Crystal record: LiInO2 (R3m)

This crystal was built from NaInO2 (R3m) by replacing Na by Li.

Method
VASP relaxed the cell in r2SCAN, with PBE PAW potentials (Li_sv, O, In_d), a 520 eV cutoff, Gaussian smearing of 0.02 eV. That geometry also served for the hybrid HSE06 (VASP). A copy was also relaxed with PBEsol (VASP).

Computing times, on virtual CPUs of a shared Intel Xeon server
Method | k-points | One run
r2SCAN (VASP) | 10×10×10 | 1.8 min on 1 CPU
PBEsol (VASP) | 10×10×10 | 27 s on 1 CPU
mBJ (VASP) | 10×10×10 | 1.8 min on 1 CPU
TM (VASP) | 10×10×10 | 82 s on 1 CPU
HSE06 (VASP) | 6×6×6 | 2.8 min on 8 CPUs
r2SCAN0 (VASP) | 6×6×6 | 4.5 min on 8 CPUs
RPA@r2SCAN (VASP) | n/a | 23 min on 8 CPUs
HSE06+BSE (VASP) | 9×9×9 | 16 min on 16 CPUs
One run is the wall time to compute the 4-atom cell from scratch, at fixed geometry with those k-points, plus any analysis of its bands, orbitals and charges, which differs between methods. The time of a method with +BSE in its name includes its semilocal bands and screening, but not the run whose gap it borrows. The RPA's time for a cell covers about twenty starts of its program, on the primitive cell and several k-meshes, which count as one run.

A machine-learned potential finds that this structure, once disturbed, distorts and gains at least 96 meV per atom.

Structure
The crystal is trigonal (R3m). Its primitive cell in POSCAR format:
LiInO2
1.0
-3.1567 0 0
1.5784 -2.7338 0
1.5784 0.9113 5.3278
O Li In
2 1 1
Direct
0.8326 0.4163 0.2489
0.4708 0.2354 0.7063
0.0086 0.0043 0.0129
0.6562 0.8281 0.4842

Properties
Band gap (eV): r2SCAN gives 2.82, HSE06 gives 3.70, PBEsol gives 2.15
Formation energy (eV/atom): r2SCAN gives −1.878, PBEsol gives −1.722
Volume per atom (Å³): r2SCAN gives 11.49, PBEsol gives 11.47
Harmonic-mean electron mass (m_e): r2SCAN gives 0.359, PBEsol gives 0.329
Long-wavelength refractive index: PBEsol gives 2.02

In r2SCAN the gap is direct; the valence edge is mainly O p; the conduction edge is mainly In s and O s. mBJ in the program VASP disagrees on the harmonic-mean electron mass, giving 0.471 m_e. r2SCAN0 typically makes a semiconductor's gap 0.7 eV too wide. The hybrid r2SCAN0 in the program VASP disagrees on the band gap, giving 4.82 eV. Excitons were added by the Bethe-Salpeter equation (HSE06+BSE, in VASP), on r2SCAN bands moved rigidly to the gap of HSE06. The equation's k-mesh and limited bands can put its refractive index 5% off, or 10% near the absorption edge. HSE06's gap is often 1 to 3 eV too narrow in a wide-gap crystal, and about 1 eV in a thin film, which puts the excitons too low by as much, and an index up to 15% too high. In HSE06+BSE, the mean refractive index at 589 nm is 2.08.

Experiment
A sample of this composition has been made, with a cell that fits I41/amd (Glaum et al., 1991).

Stability
At 0 K, PBEsol finds it unstable, with imaginary vibration at the zone centre (down to 57i cm⁻¹). The RPA's numerical error is about 5 meV per atom in a crystal with a clear gap and 15 in one without, or at times three times that, so it doesn't resolve smaller differences. In RPA@r2SCAN (VASP), at the r2SCAN geometry, this crystal's formation energy from the elements is −1.872 eV/atom.